Nb3Ni2 (I4/mmm)

This crystal was modelled from Nb3Au2 (I4/mmm) by replacing Au by Ni.

Method
Structure relaxed by r2SCAN in a DFT program. Relaxed separately: the hybrid HSE06.

Computing times, on virtual CPUs of a shared Intel Xeon server
Method | k-points | One run
r2SCAN | 11×11×11 | 58 s on 1 CPU
r2SCAN+SOC | 11×11×11 | 2.9 min on 4 CPUs
HSE06 | 9×9×9 | 79 s on 6 CPUs
One run is the wall time to compute the 5-atom cell from scratch, at fixed geometry with those k-points, plus any analysis of its bands, orbitals and charges, which differs between methods.

The properties listed below are for a state with no moment on Ni. The plasma energy is the unscreened one, from the bands' slopes on the Fermi surface, which was sampled on a fine grid of its own, and not on the k-mesh. It is not the plasmon's energy, which is shifted by transitions between bands. Among metals that have been measured, Drude fits to optical data mostly come within 10% of such values for simple and noble metals. They are up to about 40% lower for transition metals and their compounds, and lower still for strongly correlated ones. The mean over directions is a root mean square, and can be far from the value in any one direction: here the values in the basal plane and along c differ by a factor of up to 1.5. The resistivity is only the part that phonons cause in a perfect, ordered crystal, by the Boltzmann equation with harmonic phonons and no thermal expansion. In tests, half of 74 compounds measured 1.1 to 2 times r2SCAN's value, or 1.2 to 2.1 times PBEsol's, in part from their defects. A quarter measured more, carbides often several times as much, and a few about a third less than was computed. The mean over directions is the inverse of the mean conductivity, and is near a polycrystal's value. HSE06 tends to make a metal's bands too wide and its moments too large, so a GGA is often nearer to measurement.

Properties
Formation energy (eV/atom): r2SCAN gives −0.088, HSE06 gives −0.081
Volume per atom (Å³): r2SCAN gives 15.09, HSE06 gives 14.99
Resistivity from phonons at 300 K (mean over directions), in μΩ cm: r2SCAN gives 27.0
Drude plasma energy (mean over directions), in eV: r2SCAN gives 4.90

It has no band gap in r2SCAN, and the states at the Fermi level are mainly Nb d and Ni d. It has none in HSE06 either.

Stability
At 0 K, r2SCAN finds no imaginary vibration in a supercell of 320 atoms, though the machine-learned potential MACE-MPA-0 finds a vibration that is very soft or unstable.

Structure
{"space_group": "I4/mmm (No. 139)", "abc_angstrom": [3.204, 3.204, 14.7], "angles": [90, 90, 90], "sites": [["Nb", "2a", 0, 0, 0], ["Nb", "4e", 0, 0, 0.3838], ["Ni", "4e", 0, 0, 0.2048]]}